ZnCd3Sn4As6Sb2 (P1)

This crystal was modelled from Cd2Sn2As3Sb (C2) by replacing 25% of the Cd by Zn in an ordered pattern.

We optimised the atoms and lattice with plane-wave r2SCAN in VASP. We then ran the hybrid HSE06 (VASP) on the result. For comparison we relaxed it with PBEsol (VASP).

Computing times, on virtual CPUs of a shared AMD EPYC server
Method | k-points | One run
r2SCAN (VASP) | 4×4×3 | 5.8 min on 16 CPUs
PBEsol (VASP) | 4×4×3 | 3.4 min on 8 CPUs
B1WC (VASP) | 2×2×2 | 7.6 min on 12 CPUs
HSE06 (VASP) | 2×2×2 | 7.8 min on 12 CPUs
One run is the wall time to compute the 16-atom cell from scratch, at fixed geometry with those k-points, plus any analysis of its bands, orbitals and charges, which differs between methods.

Spin-orbit coupling is left out of the properties listed below, though the crystal holds Sb.

Band gap (eV): r2SCAN gives 0.00, HSE06 gives 0.21, PBEsol gives 0.00
Formation energy (eV/atom): r2SCAN gives −0.166, PBEsol gives −0.059
Volume per atom (Å³): r2SCAN gives 29.17, PBEsol gives 28.74

It has no band gap in r2SCAN. SOGGA11 in the program VASP has no result, as its relaxation didn't settle in 14 steps.

At 0 K, the machine-learned potential PET-MAD-S 1.6+D3(BJ) finds no imaginary vibration at the zone centre. Its r2SCAN energy of mixing from Cd2Sn2As3Sb and Zn2Sn2As3Sb in the C2 structure is +6 meV/atom.

The crystal is triclinic (P1). Its primitive cell in fractional coordinates:
a, b, c = 7.475, 7.527, 8.759 Å; α, β, γ = 89.63°, 89.95°, 71.25°
As 0.636 0.3761 0.1434
As 0.1329 0.8655 0.6309
As 0.6374 0.868 0.8797
As 0.1166 0.3684 0.379
As 0.1335 0.3718 0.8861
As 0.6325 0.8536 0.3849
Zn 0.7609 0.4999 0.3686
Cd 0.2637 0.0001 0.8674
Cd 0.241 0.4954 0.6273
Cd 0.7341 0.0042 0.1371
Sn 0.7609 0.4973 0.8923
Sn 0.2578 0.9953 0.3904
Sn 0.2627 0.4814 0.1366
Sn 0.7639 0.9792 0.6279
Sb 0.637 0.3739 0.6193
Sb 0.1275 0.8715 0.1277